Relaxed structures: Ba2BiTaO6

Biaxial strain was applied to Ba2BiTaO6 in the (0001) plane. Positive strain is tensile. The atoms and the rest of the lattice relaxed, so that the only stress is the imposed one.

Ba2BiTaO6 (R-3), -3% biaxial strain in the (0001) plane, relaxed in PBE (VASP):
{"group": "R-3", "cell": {"a": 5.969, "c": 15.407}, "sites": [["Ba", "6c", 0, 0, 0.2463], ["Bi", "3a", 0, 0, 0], ["O", "18f", 0.0221, 0.4647, 0.2416], ["Ta", "3b", 0, 0, 0.5]]}

Ba2BiTaO6 (R-3), -3% biaxial strain in the (0001) plane, other dimensions held, relaxed in PBE (VASP):
{"group": "R-3", "cell": {"a": 5.969, "c": 14.865}, "sites": [["Ba", "6c", 0, 0, 0.2498], ["Bi", "3a", 0, 0, 0], ["O", "18f", 0.0255, 0.4591, 0.2437], ["Ta", "3b", 0, 0, 0.5]]}
